Relaxed structures: PbO2

In PbO2, a fraction x of the Pb atoms was replaced by Sn. Every composition used one cell of 12 atoms with 4 of these sites, and the atoms and the lattice relaxed.

SnPb3O8 (Immm), relaxed in PBEsol (VASP):
{"group": "Immm", "cell": {"a": 6.729, "b": 6.98, "c": 6.991}, "sites": [["O", "4g", 0, 0.3007, 0], ["O", "4h", 0, 0.1941, 0.5], ["O", "8m", 0.2397, 0, 0.1887], ["Pb", "2b", 0, 0.5, 0.5], ["Pb", "4f", 0.249, 0.5, 0], ["Sn", "2a", 0, 0, 0]]}

Sn3PbO8 (Immm), relaxed in PBEsol (VASP):
{"group": "Immm", "cell": {"a": 6.53, "b": 6.816, "c": 6.837}, "sites": [["O", "4i", 0, 0, 0.3081], ["O", "4j", 0, 0.5, 0.1871], ["O", "8n", 0.24, 0.1972, 0], ["Pb", "2b", 0, 0.5, 0.5], ["Sn", "2a", 0, 0, 0], ["Sn", "4f", 0.2492, 0, 0.5]]}
